Relaxed structures: CaScSb2

Biaxial strain was applied to CaScSb2 in the (001) plane. Positive strain is tensile. Indices refer to the conventional cell of the ordered crystal (I4/mmm). The atoms and the rest of the lattice relaxed, so that the only stress is the imposed one.

CaScSb2 (I4/mmm), relaxed in r2SCAN (our DFT code):
{"group": "I4/mmm", "cell": {"a": 4.516, "c": 22.396}, "sites": [["Ca", "4e", 0, 0, 0.1062], ["Sb", "4c", 0, 0.5, 0], ["Sb", "4e", 0, 0, 0.3309], ["Sc", "4d", 0, 0.5, 0.25]]}

CaScSb2 (I4/mmm), relaxed in r2SCAN+rVV10 (our DFT code):
{"group": "I4/mmm", "cell": {"a": 4.488, "c": 22.218}, "sites": [["Ca", "4e", 0, 0, 0.107], ["Sb", "4c", 0, 0.5, 0], ["Sb", "4e", 0, 0, 0.3322], ["Sc", "4d", 0, 0.5, 0.25]]}

CaScSb2 (I4/mmm), relaxed in HSE06 (our DFT code):
{"group": "I4/mmm", "cell": {"a": 4.521, "c": 22.285}, "sites": [["Ca", "4e", 0, 0, 0.1058], ["Sb", "4c", 0, 0.5, 0], ["Sb", "4e", 0, 0, 0.331], ["Sc", "4d", 0, 0.5, 0.25]]}

CaScSb2 (I4/mmm), relaxed in LDA (CP2K):
{"group": "I4/mmm", "cell": {"a": 4.411, "c": 21.654}, "sites": [["Ca", "4e", 0, 0, 0.1087], ["Sb", "4c", 0, 0.5, 0], ["Sb", "4e", 0, 0, 0.3338], ["Sc", "4d", 0, 0.5, 0.25]]}

CaScSb2 (I4/mmm), +1.2% biaxial strain in the (001) plane, relaxed in r2SCAN (our DFT code):
{"group": "I4/mmm", "cell": {"a": 4.571, "c": 22.263}, "sites": [["Ca", "4e", 0, 0, 0.1058], ["Sb", "4c", 0, 0.5, 0], ["Sb", "4e", 0, 0, 0.3301], ["Sc", "4d", 0, 0.5, 0.25]]}

CaScSb2 (I4/mmm), +1.2% biaxial strain in the (001) plane, relaxed in PBEsol (our DFT code):
{"group": "I4/mmm", "cell": {"a": 4.5, "c": 21.696}, "sites": [["Ca", "4e", 0, 0, 0.1085], ["Sb", "4c", 0, 0.5, 0], ["Sb", "4e", 0, 0, 0.3334], ["Sc", "4d", 0, 0.5, 0.25]]}

CaScSb2 (I4/mmm), +1.2% biaxial strain in the (001) plane, relaxed in r2SCAN+rVV10 (our DFT code):
{"group": "I4/mmm", "cell": {"a": 4.542, "c": 22.07}, "sites": [["Ca", "4e", 0, 0, 0.1066], ["Sb", "4c", 0, 0.5, 0], ["Sb", "4e", 0, 0, 0.3314], ["Sc", "4d", 0, 0.5, 0.25]]}

CaScSb2 (I4/mmm), +1.2% biaxial strain in the (001) plane, relaxed in HSE06 (our DFT code):
{"group": "I4/mmm", "cell": {"a": 4.575, "c": 22.152}, "sites": [["Ca", "4e", 0, 0, 0.1052], ["Sb", "4c", 0, 0.5, 0], ["Sb", "4e", 0, 0, 0.3303], ["Sc", "4d", 0, 0.5, 0.25]]}

CaScSb2 (I4/mmm), +1.2% biaxial strain in the (001) plane, relaxed in LDA (CP2K):
{"group": "I4/mmm", "cell": {"a": 4.463, "c": 21.487}, "sites": [["Ca", "4e", 0, 0, 0.1085], ["Sb", "4c", 0, 0.5, 0], ["Sb", "4e", 0, 0, 0.3331], ["Sc", "4d", 0, 0.5, 0.25]]}

CaScSb2 (I4/mmm), +2.4% biaxial strain in the (001) plane, relaxed in r2SCAN (our DFT code):
{"group": "I4/mmm", "cell": {"a": 4.625, "c": 22.128}, "sites": [["Ca", "4e", 0, 0, 0.1051], ["Sb", "4c", 0, 0.5, 0], ["Sb", "4e", 0, 0, 0.3292], ["Sc", "4d", 0, 0.5, 0.25]]}

CaScSb2 (I4/mmm), +2.4% biaxial strain in the (001) plane, relaxed in PBEsol (our DFT code):
{"group": "I4/mmm", "cell": {"a": 4.553, "c": 21.547}, "sites": [["Ca", "4e", 0, 0, 0.1083], ["Sb", "4c", 0, 0.5, 0], ["Sb", "4e", 0, 0, 0.3326], ["Sc", "4d", 0, 0.5, 0.25]]}

CaScSb2 (I4/mmm), +2.4% biaxial strain in the (001) plane, relaxed in r2SCAN+rVV10 (our DFT code):
{"group": "I4/mmm", "cell": {"a": 4.595, "c": 21.935}, "sites": [["Ca", "4e", 0, 0, 0.1062], ["Sb", "4c", 0, 0.5, 0], ["Sb", "4e", 0, 0, 0.3306], ["Sc", "4d", 0, 0.5, 0.25]]}

CaScSb2 (I4/mmm), +2.4% biaxial strain in the (001) plane, relaxed in HSE06 (our DFT code):
{"group": "I4/mmm", "cell": {"a": 4.629, "c": 22.033}, "sites": [["Ca", "4e", 0, 0, 0.1047], ["Sb", "4c", 0, 0.5, 0], ["Sb", "4e", 0, 0, 0.3294], ["Sc", "4d", 0, 0.5, 0.25]]}

CaScSb2 (I4/mmm), +2.4% biaxial strain in the (001) plane, relaxed in LDA (CP2K):
{"group": "I4/mmm", "cell": {"a": 4.516, "c": 21.33}, "sites": [["Ca", "4e", 0, 0, 0.1083], ["Sb", "4c", 0, 0.5, 0], ["Sb", "4e", 0, 0, 0.3323], ["Sc", "4d", 0, 0.5, 0.25]]}

CaScSb2 (I4/mmm), +3.6% biaxial strain in the (001) plane, relaxed in r2SCAN (our DFT code):
{"group": "I4/mmm", "cell": {"a": 4.679, "c": 21.984}, "sites": [["Ca", "4e", 0, 0, 0.1044], ["Sb", "4c", 0, 0.5, 0], ["Sb", "4e", 0, 0, 0.3282], ["Sc", "4d", 0, 0.5, 0.25]]}

CaScSb2 (I4/mmm), +3.6% biaxial strain in the (001) plane, relaxed in PBEsol (our DFT code):
{"group": "I4/mmm", "cell": {"a": 4.606, "c": 21.374}, "sites": [["Ca", "4e", 0, 0, 0.1079], ["Sb", "4c", 0, 0.5, 0], ["Sb", "4e", 0, 0, 0.3319], ["Sc", "4d", 0, 0.5, 0.25]]}

CaScSb2 (I4/mmm), +3.6% biaxial strain in the (001) plane, relaxed in r2SCAN+rVV10 (our DFT code):
{"group": "I4/mmm", "cell": {"a": 4.649, "c": 21.78}, "sites": [["Ca", "4e", 0, 0, 0.1055], ["Sb", "4c", 0, 0.5, 0], ["Sb", "4e", 0, 0, 0.3297], ["Sc", "4d", 0, 0.5, 0.25]]}

CaScSb2 (I4/mmm), +3.6% biaxial strain in the (001) plane, relaxed in HSE06 (our DFT code):
{"group": "I4/mmm", "cell": {"a": 4.684, "c": 21.912}, "sites": [["Ca", "4e", 0, 0, 0.1042], ["Sb", "4c", 0, 0.5, 0], ["Sb", "4e", 0, 0, 0.3284], ["Sc", "4d", 0, 0.5, 0.25]]}

CaScSb2 (I4/mmm), +3.6% biaxial strain in the (001) plane, relaxed in LDA (CP2K):
{"group": "I4/mmm", "cell": {"a": 4.569, "c": 21.156}, "sites": [["Ca", "4e", 0, 0, 0.1078], ["Sb", "4c", 0, 0.5, 0], ["Sb", "4e", 0, 0, 0.3315], ["Sc", "4d", 0, 0.5, 0.25]]}

CaScSb2 (I4/mmm), +3.6% biaxial strain in the (001) plane, other dimensions held, relaxed in r2SCAN (our DFT code):
{"group": "I4/mmm", "cell": {"a": 4.679, "c": 22.389}, "sites": [["Ca", "4e", 0, 0, 0.1034], ["Sb", "4c", 0, 0.5, 0], ["Sb", "4e", 0, 0, 0.3272], ["Sc", "4d", 0, 0.5, 0.25]]}

CaScSb2 (I4/mmm), +3.6% biaxial strain in the (001) plane, other dimensions held, relaxed in PBEsol (our DFT code):
{"group": "I4/mmm", "cell": {"a": 4.606, "c": 21.867}, "sites": [["Ca", "4e", 0, 0, 0.1071], ["Sb", "4c", 0, 0.5, 0], ["Sb", "4e", 0, 0, 0.3305], ["Sc", "4d", 0, 0.5, 0.25]]}

CaScSb2 (I4/mmm), +3.6% biaxial strain in the (001) plane, other dimensions held, relaxed in r2SCAN+rVV10 (our DFT code):
{"group": "I4/mmm", "cell": {"a": 4.649, "c": 22.215}, "sites": [["Ca", "4e", 0, 0, 0.1047], ["Sb", "4c", 0, 0.5, 0], ["Sb", "4e", 0, 0, 0.3286], ["Sc", "4d", 0, 0.5, 0.25]]}

CaScSb2 (I4/mmm), +3.6% biaxial strain in the (001) plane, other dimensions held, relaxed in HSE06 (our DFT code):
{"group": "I4/mmm", "cell": {"a": 4.684, "c": 22.282}, "sites": [["Ca", "4e", 0, 0, 0.1034], ["Sb", "4c", 0, 0.5, 0], ["Sb", "4e", 0, 0, 0.3275], ["Sc", "4d", 0, 0.5, 0.25]]}

CaScSb2 (I4/mmm), +3.6% biaxial strain in the (001) plane, other dimensions held, relaxed in LDA (CP2K):
{"group": "I4/mmm", "cell": {"a": 4.569, "c": 21.652}, "sites": [["Ca", "4e", 0, 0, 0.107], ["Sb", "4c", 0, 0.5, 0], ["Sb", "4e", 0, 0, 0.3302], ["Sc", "4d", 0, 0.5, 0.25]]}
